Relaxed structures: CsAuCl3

One point defect at a time was put into CsAuCl3: Au vacancy (2-fold site); Cl-on-Au antisite (4-fold site); O interstitial. The perfect cell has 30 atoms. Its lattice was held, and the atoms relaxed.

A neutral Cl-on-Au antisite (4-fold site) in CsAuCl3 (I4/mmm), 30-atom cell, relaxed in PBEsol (Quantum ESPRESSO):
{"group": "I4/mmm", "cell": {"a": 7.31, "c": 32.477}, "sites": [["Au", "2b", 0, 0, 0.5], ["Au", "4e", 0, 0, 0.1682], ["Au", "4e", 0, 0, 0.3349], ["Cl", "2a", 0, 0, 0], ["Cl", "4e", 0, 0, 0.0977], ["Cl", "4e", 0, 0, 0.2393], ["Cl", "4e", 0, 0, 0.4269], ["Cl", "8h", 0.2314, 0.2314, 0.5], ["Cl", "16m", 0.2267, 0.2267, 0.3345], ["Cs", "4d", 0, 0.5, 0.25], ["Cs", "8g", 0, 0.5, 0.0814]]}
